Crystal record: YNbS4 (C2/c)

YNbS4 was built from YNbO4 (C2/c) by replacing O by S.

How was it computed?
The geometry is from r2SCAN (our DFT code, 500 eV cutoff) under symmetry constraints. Single-point runs followed with G0W0@r2SCAN (VASP). Values from PBEsol (our DFT code) follow a separate relaxation.

Computing times, on virtual CPUs of a shared AMD EPYC server
Method | k-points | One run
r2SCAN (our DFT code) | 6×6×7 | 2.5 min on 1 CPU
r2SCAN (VASP) | 6×6×7 | not given
PBEsol (our DFT code) | 6×6×7 | 97 s on 1 CPU
TPSS (VASP) | 6×6×7 | not given
mTASK (VASP) | 6×6×7 | not given
HSE06 (our DFT code) | 3×3×4 | 64 s on 2 CPUs
DD-RSH-CAM (our DFT code) | 3×3×4 | 73 s on 2 CPUs
G0W0@r2SCAN (VASP) | 3×3×4 | not given
evGW0@r2SCAN (VASP) | 3×3×3 | not given
One run is the wall time to compute the 12-atom cell from scratch, at fixed geometry with those k-points, plus any analysis of its bands, orbitals and charges, which differs between methods. One run of DD-RSH-CAM (our DFT code) leaves out the run for its permittivity.

The G0W0@r2SCAN k-mesh misses a band edge, which was reached by a step of 0.18 eV along the r2SCAN bands. The formation energy's elemental references include the S8 molecule.

Where are the atoms?
data_YNbS4
_symmetry_space_group_name_H-M 'C2/c'
_symmetry_Int_Tables_number 15
_cell_length_a 7.87
_cell_length_b 13.495
_cell_length_c 6.138
_cell_angle_alpha 90
_cell_angle_beta 126.91
_cell_angle_gamma 90
loop_
_atom_site_label
_atom_site_fract_x
_atom_site_fract_y
_atom_site_fract_z
S1 0.1287 0.2917 0.1208
S2 0.2461 0.0341 0.2651
Y1 0 0.1286 0.75
Nb1 0 0.4137 0.25

What does the calculation predict?
Property | Method and value
Band gap (eV) | r2SCAN gives 0.56, G0W0@r2SCAN gives 1.11, PBEsol gives 0.12
Formation energy (eV/atom) | r2SCAN gives −1.569, PBEsol gives −1.378
Volume per atom (Å³) | r2SCAN gives 21.72, PBEsol gives 20.84
Bulk modulus (GPa) | PBEsol gives 81
Harmonic-mean electron mass (m_e) | r2SCAN gives 0.428
Harmonic-mean hole mass (m_e) | r2SCAN gives 0.44

In r2SCAN the gap is indirect; the valence edge is mainly S p; the conduction edge is mainly Nb d. The self-consistent evGW0@r2SCAN in the program VASP gives a band gap of 1.17 eV. The machine-learned potential MACE-MPA-0 disagrees on the bulk modulus, giving 57 GPa.

What is known of its stability?
At 0 K, PBEsol finds no imaginary vibration at the zone centre.